Relaxed structures from a DFT study of As on Li's site in LiTaO3 (R3c)

They can include metastable forms and reference structures, such as a clean host or a free molecule. Learned potentials proposed many of the starting structures, and made any amorphous part.

A periodic cell (AsLi37O114Ta38, charge +3, atomic moments summing to 0.9 μB), relaxed in r2SCAN:
190
Lattice="7.706 10.3812 4.6005 12.8434 -1.483 -4.6005 -5.1374 11.8642 -4.6005" pbc="T T T"
As 7.715 10.383 -8.979
O 8.306 9.045 -7.706
O 6.251 10.534 -7.703
O 8.567 11.568 -7.707
Li 5.132 8.886 -6.915
Li 10.289 8.899 -6.915
Li 7.699 13.36 -6.914
Ta 10.303 5.945 -6.182
Ta 2.568 10.351 -6.182
Ta 10.251 14.848 -6.182
Ta 7.706 10.381 -6.075
O 9.62 7.491 -5.27
O 6.724 9.028 -5.258
O 4.248 10.17 -5.27
O 9.37 10.205 -5.26
O 7.029 11.91 -5.259
O 9.254 13.483 -5.27
O 12.203 3.009 -5.236
O 9.275 4.624 -5.236
O 6.789 5.72 -5.241
O 11.928 5.732 -5.226
O 4.498 7.465 -5.242
O 1.57 9.051 -5.225
O 11.838 9.06 -5.242
O -0.926 10.176 -5.236
O 1.938 11.904 -5.238
O 12.204 11.918 -5.241
O 4.129 13.507 -5.24
O 6.786 14.619 -5.243
O 11.909 14.617 -5.237
O 9.623 16.362 -5.226
O 11.846 17.961 -5.235
Li 10.288 3.014 -4.597
Li 2.566 7.403 -4.576
Li 7.715 7.391 -4.56
Li 12.856 7.417 -4.576
Li 0.038 11.828 -4.598
Li 5.115 11.868 -4.56
Li 10.292 11.881 -4.561
Li 7.699 16.321 -4.576
Li 12.795 16.298 -4.597
Ta 10.162 0.103 -3.96
Ta -2.416 13.396 -3.961
Ta 15.379 17.644 -3.961
Ta 12.846 4.447 -3.88
Ta 7.734 4.452 -3.905
Ta -0.003 8.897 -3.88
Ta 5.107 8.892 -3.879
Ta 10.295 8.875 -3.88
Ta 2.559 13.322 -3.905
Ta 7.717 13.377 -3.879
Ta 12.828 13.368 -3.904
Ta 10.276 17.799 -3.88
O 8.629 8.691 -2.952
O 5.781 10.428 -2.953
O 8.71 12.026 -2.952
O 8.637 -0.197 -2.923
O 5.781 1.534 -2.945
O 10.929 1.522 -2.944
O 3.57 3.128 -2.939
O 8.712 3.118 -2.947
O 13.855 3.112 -2.945
O 11.193 4.232 -2.941
O 6.059 4.25 -2.938
O 3.212 5.988 -2.942
O 8.352 5.979 -2.94
O 13.489 5.972 -2.93
O 0.997 7.579 -2.929
O 6.143 7.585 -2.946
O 11.279 7.563 -2.936
O -1.663 8.692 -2.945
O 3.478 8.698 -2.936
O 13.759 8.686 -2.941
O 0.638 10.438 -2.942
O 10.911 10.426 -2.948
O 16.057 10.426 -2.94
O -1.576 12.022 -2.943
O 3.571 12.024 -2.939
O 13.842 12.02 -2.938
O 0.914 13.143 -2.947
O 6.067 13.134 -2.947
O 11.197 13.142 -2.94
O 16.332 13.137 -2.943
O -1.917 14.867 -2.924
O 3.221 14.875 -2.939
O 8.362 14.885 -2.937
O 13.495 14.885 -2.948
O 1.008 16.473 -2.943
O 6.149 16.471 -2.941
O 11.289 16.475 -2.941
O 16.404 16.476 -2.923
O 3.493 17.591 -2.939
O 8.634 17.594 -2.93
O 13.769 17.602 -2.943
O 10.928 19.34 -2.945
Li 7.69 1.491 -2.26
Li 10.276 5.926 -2.285
Li 15.394 5.917 -2.288
Li -0.003 5.955 -2.288
Li 5.138 5.957 -2.282
Li 2.564 10.382 -2.284
Li 7.706 10.38 -2.278
Li 12.822 10.369 -2.282
Li 0.019 14.84 -2.258
Li 5.159 14.816 -2.282
Li 10.279 14.833 -2.285
Li 15.412 14.81 -2.26
Li 7.729 19.27 -2.288
Ta 0.049 3.032 -1.654
Ta 17.903 7.422 -1.652
Ta 5.173 20.686 -1.655
Ta 5.172 3.014 -1.642
Ta 10.276 2.953 -1.595
Ta 2.561 7.407 -1.582
Ta 7.707 7.42 -1.596
Ta 12.855 7.411 -1.582
Ta -0.009 11.869 -1.595
Ta 5.142 11.861 -1.596
Ta 10.271 11.861 -1.596
Ta 15.357 11.868 -1.64
Ta 2.595 16.261 -1.64
Ta 7.705 16.325 -1.582
Ta 12.855 16.319 -1.595
O 4.146 1.607 -0.669
O 17.087 11.682 -0.668
O 1.89 17.852 -0.667
O 1.86 0.019 -0.62
O 1.657 2.747 -0.644
O 6.778 2.751 -0.644
O 4.487 4.485 -0.631
O 9.623 4.49 -0.637
O 1.555 6.089 -0.638
O 6.691 6.1 -0.642
O 11.838 6.09 -0.638
O 4.21 7.205 -0.63
O 9.353 7.203 -0.637
O 14.501 7.2 -0.639
O 1.925 8.95 -0.639
O 7.066 8.948 -0.641
O 12.207 8.941 -0.63
O 17.345 8.959 -0.644
O 4.133 10.545 -0.636
O 9.27 10.543 -0.641
O 14.424 10.541 -0.629
O 19.605 10.504 -0.621
O 11.923 11.641 -0.643
O 1.648 11.668 -0.637
O 6.787 11.654 -0.642
O 4.509 13.402 -0.643
O 9.637 13.396 -0.637
O 14.78 13.392 -0.644
O 1.564 15.001 -0.643
O 6.706 14.999 -0.629
O 11.852 14.986 -0.637
O 4.21 16.118 -0.63
O 9.358 16.105 -0.639
O 7.066 17.857 -0.639
O 4.121 19.438 -0.644
O 1.656 20.62 -0.624
Li 2.561 4.478 0.018
Li 7.687 4.452 -0.005
Li 5.144 8.9 -0.022
Li 10.27 8.9 -0.023
Li 15.393 8.877 0.018
Li 7.708 13.341 -0.022
Li 12.851 13.328 -0.006
Li 2.583 13.361 -0.005
Li 5.166 17.788 0.018
Ta 5.135 5.93 0.708
Ta 10.266 5.896 0.679
Ta 2.544 10.404 0.681
Ta 7.707 10.381 0.702
Ta 12.846 10.379 0.709
Ta 5.138 14.833 0.709
Ta 10.309 14.84 0.68
O 3.485 5.708 1.668
O 10.93 7.45 1.662
O 5.78 7.462 1.677
O 3.557 9.057 1.664
O 8.714 9.058 1.659
O 13.865 9.062 1.668
O 6.058 10.171 1.659
O 11.198 10.174 1.679
O 8.35 11.916 1.658
O 6.142 13.51 1.679
O 8.635 14.639 1.663
O 5.77 16.375 1.667
Li 7.709 7.42 2.237
Li 5.141 11.858 2.239
Li 10.269 11.865 2.234

A periodic cell (AsLi37O114Ta38, charge +4), relaxed in r2SCAN:
190
Lattice="7.706 10.3812 4.6005 12.8434 -1.483 -4.6005 -5.1374 11.8642 -4.6005" pbc="T T T"
As 7.707 10.382 -8.946
O 8.306 9.074 -7.703
O 6.276 10.517 -7.703
O 8.539 11.554 -7.703
Li 5.129 8.887 -6.899
Li 10.289 8.897 -6.9
Li 7.702 13.359 -6.901
Ta 10.305 5.938 -6.164
Ta 2.561 10.353 -6.163
Ta 10.256 14.853 -6.164
Ta 7.707 10.382 -6.039
O 9.623 7.489 -5.255
O 4.244 10.169 -5.255
O 9.254 13.487 -5.255
O 12.206 2.954 -5.207
O 9.267 4.621 -5.224
O 6.786 5.715 -5.229
O 11.926 5.716 -5.214
O 4.496 7.47 -5.235
O 6.724 9.022 -5.241
O 1.556 9.062 -5.213
O 11.834 9.056 -5.235
O -0.975 10.2 -5.207
O 9.376 10.21 -5.242
O 1.938 11.911 -5.225
O 7.021 11.913 -5.241
O 12.209 11.918 -5.228
O 4.126 13.512 -5.228
O 6.791 14.619 -5.235
O 11.916 14.613 -5.224
O 9.639 16.368 -5.214
O 11.891 17.992 -5.207
Li 10.293 3.012 -4.597
Li 2.561 7.413 -4.563
Li 12.851 7.408 -4.562
Li 0.032 11.826 -4.597
Li 7.709 16.322 -4.562
Li 12.796 16.305 -4.598
Li 7.716 7.385 -4.543
Li 5.107 11.87 -4.543
Li 10.296 11.887 -4.544
Ta 10.156 0.087 -3.951
Ta -2.432 13.407 -3.951
Ta 7.733 4.444 -3.89
Ta 12.849 4.436 -3.868
Ta -0.014 8.901 -3.868
Ta 5.106 8.888 -3.866
Ta 10.3 8.875 -3.866
Ta 2.552 13.327 -3.889
Ta 7.714 13.38 -3.866
Ta 12.836 13.372 -3.889
Ta 15.397 17.65 -3.949
Ta 10.285 17.808 -3.868
O 8.653 -0.192 -2.907
O 5.773 1.528 -2.924
O 10.94 1.507 -2.937
O 3.578 3.136 -2.934
O 8.715 3.108 -2.935
O 13.866 3.109 -2.931
O 6.059 4.24 -2.916
O 11.192 4.222 -2.94
O 3.211 5.991 -2.927
O 8.35 5.972 -2.927
O 13.482 5.96 -2.914
O 0.99 7.591 -2.914
O 6.141 7.579 -2.935
O 11.283 7.561 -2.924
O -1.672 8.685 -2.931
O 3.476 8.695 -2.923
O 8.633 8.685 -2.941
O 13.757 8.684 -2.926
O 0.629 10.443 -2.94
O 5.774 10.428 -2.942
O 10.917 10.426 -2.935
O 16.046 10.429 -2.935
O -1.596 12.019 -2.936
O 3.566 12.03 -2.927
O 8.714 12.032 -2.942
O 13.85 12.025 -2.916
O 0.904 13.146 -2.935
O 6.063 13.14 -2.935
O 11.205 13.144 -2.927
O 16.34 13.134 -2.924
O -1.923 14.85 -2.908
O 3.212 14.879 -2.916
O 8.362 14.888 -2.923
O 13.502 14.891 -2.935
O 1.007 16.483 -2.924
O 6.153 16.471 -2.927
O 11.299 16.48 -2.94
O 16.392 16.487 -2.908
O 3.496 17.58 -2.934
O 8.649 17.595 -2.913
O 13.776 17.62 -2.936
O 10.926 19.352 -2.932
Li 10.279 5.921 -2.288
Li 15.385 5.92 -2.28
Li 0.003 5.962 -2.28
Li 5.144 5.957 -2.267
Li 2.558 10.384 -2.289
Li 7.706 10.381 -2.278
Li 12.818 10.373 -2.267
Li 5.157 14.812 -2.268
Li 10.283 14.839 -2.288
Li 7.731 19.262 -2.28
Li 7.681 1.496 -2.236
Li 0.025 14.846 -2.236
Li 15.414 14.801 -2.236
Ta 0.078 3.024 -1.669
Ta 17.892 7.454 -1.669
Ta 5.15 20.666 -1.67
Ta 10.285 2.939 -1.593
Ta 5.163 3.013 -1.625
Ta 2.562 7.405 -1.571
Ta 7.708 7.417 -1.589
Ta 12.857 7.413 -1.57
Ta -0.027 11.869 -1.594
Ta 5.14 11.863 -1.59
Ta 10.274 11.864 -1.59
Ta 15.361 11.863 -1.626
Ta 2.597 16.269 -1.626
Ta 7.702 16.325 -1.571
Ta 12.863 16.335 -1.593
O 4.104 1.582 -0.675
O 17.13 11.661 -0.675
O 1.888 17.903 -0.676
O 1.619 -0.004 -0.582
O 1.667 2.746 -0.63
O 6.767 2.748 -0.625
O 4.49 4.481 -0.606
O 9.631 4.481 -0.629
O 1.546 6.084 -0.634
O 6.686 6.104 -0.626
O 11.846 6.089 -0.618
O 4.203 7.211 -0.603
O 9.353 7.195 -0.626
O 14.51 7.195 -0.635
O 1.921 8.944 -0.619
O 7.063 8.949 -0.646
O 12.206 8.933 -0.604
O 17.339 8.969 -0.63
O 19.745 10.302 -0.583
O 9.27 10.542 -0.644
O 14.426 10.547 -0.606
O 4.125 10.55 -0.625
O 11.922 11.637 -0.626
O 1.635 11.666 -0.629
O 6.787 11.656 -0.645
O 4.513 13.404 -0.626
O 9.644 13.4 -0.625
O 14.788 13.385 -0.626
O 1.565 15.013 -0.625
O 6.713 15.002 -0.603
O 11.856 14.998 -0.629
O 4.205 16.118 -0.606
O 9.355 16.112 -0.618
O 7.065 17.867 -0.635
O 4.112 19.431 -0.632
O 1.756 20.847 -0.583
Li 2.565 4.492 0.028
Li 7.682 4.45 -0.003
Li 5.147 8.921 -0.046
Li 10.252 8.894 -0.046
Li 15.377 8.873 0.028
Li 7.722 13.328 -0.046
Li 12.855 13.325 -0.002
Li 2.583 13.367 -0.003
Li 5.177 17.779 0.027
Ta 5.142 5.94 0.728
Ta 10.265 5.874 0.671
Ta 2.523 10.419 0.67
Ta 7.707 10.381 0.691
Ta 12.837 10.381 0.728
Ta 5.142 14.824 0.728
Ta 10.33 14.851 0.671
O 8.708 9.045 1.639
O 6.048 10.183 1.639
O 8.363 11.917 1.638
O 3.49 5.71 1.684
O 10.911 7.445 1.692
O 5.8 7.472 1.717
O 3.562 9.075 1.693
O 13.862 9.065 1.683
O 11.181 10.185 1.717
O 6.14 13.489 1.717
O 8.647 14.625 1.693
O 5.77 16.37 1.684
Li 7.735 7.386 2.183
Li 5.101 11.856 2.165
Li 10.286 11.901 2.165

A periodic cell (AsLi37O114Ta38, charge +2), relaxed in r2SCAN:
190
Lattice="7.706 10.3812 4.6005 12.8434 -1.483 -4.6005 -5.1374 11.8642 -4.6005" pbc="T T T"
As 7.569 10.217 -9.05
O 8.27 9.017 -7.707
O 6.23 10.527 -7.739
O 8.637 11.612 -7.561
Li 5.141 8.876 -6.9
Li 10.287 8.889 -6.913
Li 7.708 13.35 -6.902
Ta 10.313 5.941 -6.171
Ta 2.575 10.35 -6.187
Ta 10.256 14.83 -6.191
Ta 7.732 10.417 -6.102
O 12.207 3.063 -5.254
O 9.621 7.495 -5.272
O 6.718 9.055 -5.28
O -0.873 10.129 -5.258
O 4.25 10.177 -5.265
O 9.259 13.487 -5.251
O 9.281 4.63 -5.226
O 6.792 5.729 -5.232
O 11.938 5.753 -5.217
O 4.501 7.462 -5.235
O 1.593 9.041 -5.216
O 11.847 9.061 -5.223
O 9.366 10.191 -5.242
O 1.93 11.898 -5.229
O 7.021 11.911 -5.244
O 12.195 11.917 -5.235
O 4.138 13.503 -5.234
O 6.786 14.621 -5.229
O 11.912 14.625 -5.23
O 9.618 16.352 -5.224
O 11.813 17.941 -5.248
Li 10.29 3.042 -4.59
Li 2.577 7.396 -4.565
Li 7.71 7.41 -4.567
Li 12.869 7.421 -4.567
Li 0.011 11.838 -4.596
Li 7.698 16.32 -4.573
Li 12.784 16.302 -4.591
Li 5.117 11.87 -4.549
Li 10.288 11.876 -4.546
Ta 10.152 0.141 -3.975
Ta 12.85 4.447 -3.881
Ta 7.721 4.457 -3.886
Ta 0.012 8.898 -3.878
Ta 5.129 8.901 -3.888
Ta 10.296 8.87 -3.872
Ta 2.557 13.313 -3.909
Ta -2.497 13.371 -3.913
Ta 7.72 13.376 -3.873
Ta 12.818 13.376 -3.904
Ta 15.38 17.596 -3.944
Ta 10.271 17.785 -3.879
O 8.622 -0.199 -2.92
O 5.78 1.538 -2.936
O 10.925 1.524 -2.927
O 3.571 3.126 -2.921
O 8.714 3.126 -2.938
O 13.85 3.115 -2.936
O 11.199 4.232 -2.935
O 6.065 4.259 -2.933
O 3.219 5.987 -2.936
O 8.36 5.985 -2.932
O 13.492 5.981 -2.932
O 1.01 7.57 -2.926
O 6.158 7.592 -2.949
O 11.274 7.553 -2.931
O -1.657 8.691 -2.945
O 3.498 8.7 -2.937
O 8.63 8.697 -2.944
O 13.755 8.689 -2.947
O 0.646 10.432 -2.929
O 5.789 10.432 -2.942
O 10.906 10.424 -2.938
O 16.059 10.431 -2.928
O -1.561 12.018 -2.92
O 3.579 12.021 -2.938
O 8.708 12.021 -2.943
O 13.823 12.015 -2.948
O 0.926 13.142 -2.932
O 6.071 13.135 -2.934
O 11.189 13.143 -2.936
O 16.319 13.141 -2.948
O -1.907 14.887 -2.923
O 3.229 14.867 -2.938
O 8.372 14.88 -2.93
O 13.494 14.875 -2.935
O 16.407 16.44 -2.909
O 1.011 16.476 -2.946
O 6.153 16.465 -2.943
O 11.287 16.47 -2.934
O 3.493 17.594 -2.934
O 8.626 17.594 -2.929
O 13.768 17.575 -2.931
O 10.929 19.326 -2.939
Li 7.689 1.496 -2.258
Li 0.004 5.95 -2.285
Li 10.278 5.92 -2.269
Li 15.371 5.898 -2.281
Li 5.146 5.957 -2.279
Li 2.572 10.38 -2.288
Li 7.708 10.381 -2.259
Li 12.81 10.363 -2.276
Li 0.007 14.839 -2.279
Li 5.169 14.816 -2.282
Li 10.28 14.832 -2.262
Li 7.73 19.273 -2.278
Li 15.41 14.801 -2.231
Ta 17.843 7.418 -1.67
Ta 2.596 16.245 -1.651
Ta 0.011 3.02 -1.625
Ta 5.161 2.998 -1.602
Ta 10.274 2.961 -1.582
Ta 2.569 7.415 -1.581
Ta 7.716 7.424 -1.587
Ta 12.855 7.407 -1.578
Ta -0.021 11.874 -1.594
Ta 5.145 11.866 -1.586
Ta 10.269 11.864 -1.582
Ta 15.328 11.885 -1.64
Ta 7.712 16.322 -1.576
Ta 12.85 16.308 -1.577
Ta 5.19 20.716 -1.624
O 2.136 0.047 -0.655
O 19.412 10.676 -0.695
O 1.889 17.824 -0.655
O 4.184 1.679 -0.596
O 1.618 2.738 -0.612
O 6.804 2.76 -0.644
O 4.495 4.513 -0.635
O 9.624 4.496 -0.634
O 1.576 6.1 -0.621
O 6.701 6.111 -0.633
O 11.838 6.085 -0.641
O 4.223 7.219 -0.631
O 9.361 7.213 -0.631
O 14.495 7.201 -0.63
O 12.212 8.946 -0.646
O 1.931 8.961 -0.647
O 7.071 8.952 -0.627
O 17.324 8.954 -0.646
O 4.138 10.546 -0.627
O 9.27 10.544 -0.621
O 14.413 10.537 -0.642
O 1.653 11.68 -0.634
O 6.782 11.655 -0.619
O 11.924 11.651 -0.642
O 17.001 11.734 -0.616
O 4.496 13.408 -0.647
O 9.63 13.394 -0.628
O 14.756 13.413 -0.65
O 1.559 14.997 -0.647
O 6.694 14.999 -0.643
O 11.847 14.978 -0.627
O 4.213 16.131 -0.637
O 9.364 16.101 -0.637
O 7.072 17.838 -0.621
O 4.111 19.459 -0.625
O 1.561 20.53 -0.576
Li 2.57 4.459 0.022
Li 7.695 4.46 -0.011
Li 5.149 8.902 -0.033
Li 10.291 8.903 -0.003
Li 15.386 8.877 0.032
Li 12.844 13.336 0.025
Li 2.579 13.372 -0.006
Li 7.694 13.356 -0.003
Li 5.181 17.797 0.019
Ta 5.131 5.936 0.709
Ta 10.278 5.913 0.702
Ta 2.532 10.431 0.674
Ta 7.711 10.38 0.728
Ta 12.857 10.382 0.707
Ta 5.129 14.847 0.704
Ta 10.294 14.833 0.71
O 11.204 10.148 1.635
O 6.147 13.531 1.634
O 3.486 5.72 1.673
O 10.949 7.443 1.658
O 5.776 7.468 1.68
O 3.529 9.044 1.653
O 8.711 9.063 1.696
O 13.869 9.058 1.664
O 6.061 10.162 1.69
O 8.341 11.909 1.694
O 8.625 14.644 1.661
O 5.773 16.378 1.671
Li 7.704 7.412 2.247
Li 10.281 11.831 2.308
Li 5.16 11.89 2.253

A periodic cell (AsLi15O48Ta16, charge +2), relaxed in r2SCAN:
80
Lattice="5.1374 -8.8982 0 -5.1374 -8.8982 0 -5.1374 -2.9661 -9.201" pbc="T T T"
Li -5.138 -11.813 -9.16
Li -7.656 -7.448 -9.154
Li -2.627 -7.433 -9.15
Ta -7.742 -10.379 -8.469
Ta -2.562 -10.41 -8.471
Ta -5.123 -5.903 -8.465
Ta -5.138 -14.83 -8.431
Li -5.136 -8.894 -7.821
O -4.213 -19.434 -7.465
O -1.607 -11.727 -7.468
O -4.241 -10.595 -7.49
O -7.052 -8.822 -7.501
O -4.119 -7.274 -7.495
O -4.441 -4.421 -7.472
O -4.137 -16.145 -7.423
O -6.781 -15.037 -7.426
O -1.597 -15.03 -7.437
O -4.496 -13.31 -7.425
O -6.727 -11.662 -7.443
O -1.943 -8.895 -7.449
Li -2.56 -13.37 -6.862
Li -7.689 -13.323 -6.875
Li -0.025 -8.897 -6.866
Ta -0.003 -11.871 -6.28
Ta -2.57 -16.328 -6.198
Ta -5.129 -11.869 -6.204
Ta -2.57 -7.405 -6.206
O -3.5 -17.627 -5.155
O -3.2 -14.76 -5.207
O -6.157 -13.201 -5.208
O -1.015 -13.108 -5.162
O -3.534 -12.016 -5.156
O -0.56 -10.355 -5.168
O -0.91 -7.634 -5.203
O -3.242 -5.953 -5.155
O -3.55 -3.227 -5.156
O -5.861 -10.383 -5.086
O -3.497 -8.788 -5.095
O -6.059 -7.55 -5.081
Li -5.132 -14.833 -4.622
Li -0.025 -14.711 -4.637
Li 2.468 -10.462 -4.637
Li -2.442 -10.427 -4.645
Ta -5.127 -8.917 -4.14
Ta -2.625 -13.373 -3.9
Ta 0.002 -8.84 -3.9
Ta -2.518 -4.48 -3.908
Li 0.003 -11.857 -3.375
O -1.566 -14.61 -2.89
O 0.901 -13.582 -2.935
O -4.238 -13.518 -2.885
O -1.931 -11.779 -2.944
O 1.037 -10.225 -2.935
O -1.592 -9.125 -2.891
O 0.69 -7.354 -2.897
O -1.576 -5.807 -2.886
O -1.97 -2.95 -2.894
O -4.236 -10.089 -2.659
O -1.47 -17.979 -2.633
O -4.563 -7.54 -2.637
Li -2.539 -16.269 -2.265
Li -2.549 -7.459 -2.258
Li -0.05 -2.961 -2.248
Ta -0.007 -14.636 -1.564
Ta -2.415 -10.469 -1.566
Ta 2.413 -10.486 -1.559
Ta -0.002 -5.937 -1.589
As -5.152 -8.869 -1.315
O -1.104 -16.031 -0.641
O -3.525 -11.667 -0.558
O 1.924 -8.912 -0.559
O -3.017 -8.817 -0.64
O -3.546 -6.109 -0.558
O -1.011 -1.865 -0.617
O -0.729 -13.277 -0.491
O 1.561 -11.796 -0.507
O -0.863 -10.547 -0.496
O -0.972 -7.196 -0.522
O 1.59 -6.149 -0.524
O -0.599 -4.447 -0.531

A periodic cell (AsLi15O48Ta16, charge +4), relaxed in HSE06:
80
Lattice="5.1374 -8.8982 0 -5.1374 -8.8982 0 -5.1374 -2.9661 -9.201" pbc="T T T"
Li -7.633 -16.282 -9.177
Li -2.634 -16.297 -9.183
Li -5.114 -11.956 -9.183
As 0.012 -11.88 -8.893
Ta -5.131 -14.846 -8.451
Ta -7.562 -10.355 -8.499
Ta -2.661 -10.299 -8.496
Ta -5.16 -6.086 -8.495
O -4.287 -19.624 -7.65
O -1.408 -11.731 -7.651
O -4.547 -4.284 -7.652
O -4.109 -16.147 -7.5
O -6.769 -15.074 -7.503
O -1.629 -15.062 -7.5
O -4.508 -13.306 -7.506
O -6.689 -11.703 -7.499
O -4.157 -10.614 -7.47
O -7.087 -8.901 -7.471
O -1.925 -8.865 -7.505
O -4.14 -7.229 -7.471
Li -5.126 -17.792 -6.961
Li -7.671 -13.363 -6.962
Li -2.579 -13.381 -6.959
Li -5.126 -8.916 -6.726
Ta -2.589 -16.33 -6.138
Ta -5.111 -11.908 -6.138
Ta -2.546 -7.404 -6.136
Ta 0.008 -11.881 -5.986
O -3.612 -17.645 -5.202
O -3.196 -14.811 -5.159
O -6.123 -13.187 -5.159
O -0.956 -13.235 -5.162
O -3.462 -12.131 -5.199
O -5.726 -10.352 -5.224
O -0.679 -10.363 -5.166
O -3.575 -8.713 -5.216
O -6.08 -7.665 -5.213
O -0.932 -7.633 -5.152
O -3.173 -5.86 -5.201
O -3.473 -3.14 -5.162
Li -5.13 -14.844 -4.653
Li -2.649 -10.391 -4.604
Li -7.644 -10.32 -4.609
Li -5.089 -6.028 -4.604
Ta -2.567 -13.422 -3.854
Ta -5.13 -8.917 -3.869
Ta -0.042 -8.88 -3.855
Ta -2.507 -4.437 -3.852
O -1.646 -18.038 -2.943
O -4.198 -13.585 -2.875
O 0.966 -13.576 -2.864
O -1.936 -11.857 -2.867
O -4.105 -10.23 -2.935
O 0.999 -10.202 -2.863
O -4.5 -7.366 -2.94
O 0.635 -7.38 -2.875
O -1.547 -5.769 -2.873
O -1.566 -14.691 -2.831
O -1.637 -9.107 -2.831
O -1.904 -2.935 -2.835
Li -2.556 -16.366 -2.398
Li -2.592 -7.411 -2.397
Li -5.106 -11.853 -2.344
Li 0.006 -11.879 -2.218
Ta 0.099 -14.808 -1.621
Ta -2.569 -10.496 -1.623
Ta 2.497 -10.339 -1.621
Ta 0.012 -5.949 -1.632
O -0.581 -13.361 -0.584
O -3.61 -11.718 -0.608
O 1.593 -11.648 -0.58
O -0.981 -10.622 -0.581
O 1.963 -8.818 -0.616
O -0.995 -7.295 -0.61
O -3.456 -6.193 -0.608
O 1.675 -6.14 -0.603
O -0.653 -4.394 -0.616
O -0.779 -16.408 -0.522
O -3.517 -8.929 -0.522
O -0.808 -1.404 -0.525

A periodic cell (AsLi15O48Ta16, charge +3, net moment 1 μB), relaxed in HSE06:
80
Lattice="5.1374 -8.8982 0 -5.1374 -8.8982 0 -5.1374 -2.9661 -9.201" pbc="T T T"
Li -7.649 -16.264 -9.172
Li -2.638 -16.292 -9.175
Li -5.111 -11.936 -9.18
As 0.011 -11.863 -8.943
Ta -5.138 -14.83 -8.459
Ta -7.558 -10.347 -8.52
Ta -2.668 -10.275 -8.516
Ta -5.181 -6.076 -8.521
O -4.271 -19.595 -7.672
O -1.441 -11.698 -7.664
O -4.556 -4.295 -7.671
O -4.119 -16.136 -7.511
O -6.779 -15.053 -7.515
O -1.635 -15.057 -7.506
O -4.509 -13.288 -7.519
O -6.69 -11.682 -7.502
O -4.186 -10.589 -7.491
O -7.076 -8.869 -7.493
O -1.942 -8.844 -7.511
O -4.142 -7.231 -7.491
Li -2.577 -13.362 -6.951
Li -5.143 -17.78 -6.947
Li -7.69 -13.347 -6.949
Li -5.134 -8.899 -6.752
Ta -2.587 -16.32 -6.151
Ta -5.121 -11.882 -6.15
Ta -2.562 -7.397 -6.151
Ta -0.001 -11.867 -6.034
O -3.602 -17.643 -5.226
O -3.205 -14.789 -5.191
O -6.13 -13.176 -5.185
O -0.981 -13.208 -5.211
O -3.467 -12.094 -5.222
O -5.738 -10.339 -5.216
O -0.668 -10.338 -5.216
O -3.579 -8.699 -5.211
O -6.086 -7.646 -5.209
O -0.932 -7.621 -5.186
O -3.197 -5.849 -5.229
O -3.48 -3.145 -5.216
Li -5.136 -14.831 -4.669
Li -2.623 -10.365 -4.588
Li -7.659 -10.343 -4.59
Li -5.12 -5.989 -4.588
Ta -2.58 -13.385 -3.876
Ta -5.138 -8.899 -3.862
Ta -0.024 -8.873 -3.876
Ta -2.535 -4.442 -3.876
O -1.641 -18.023 -2.92
O -1.565 -14.653 -2.888
O -4.215 -13.553 -2.902
O 0.943 -13.548 -2.909
O -1.93 -11.834 -2.911
O -4.116 -10.202 -2.915
O 0.99 -10.203 -2.904
O -1.631 -9.112 -2.889
O -4.513 -7.356 -2.922
O 0.645 -7.366 -2.905
O -1.565 -5.769 -2.9
O -1.937 -2.921 -2.897
Li -2.522 -16.338 -2.324
Li -5.141 -11.814 -2.33
Li -2.609 -7.442 -2.331
Li 0.002 -11.865 -2.239
Ta 0.004 -5.935 -1.662
Ta 0.064 -14.78 -1.615
Ta -2.551 -10.464 -1.618
Ta 2.497 -10.358 -1.615
O -0.933 -16.192 -0.58
O -0.607 -13.307 -0.61
O -3.599 -11.695 -0.616
O 1.563 -11.668 -0.606
O -0.949 -10.606 -0.605
O -3.286 -8.883 -0.58
O 1.957 -8.824 -0.623
O -0.978 -7.27 -0.624
O -3.478 -6.166 -0.618
O 1.645 -6.114 -0.62
O -0.664 -4.414 -0.626
O -0.916 -1.618 -0.581
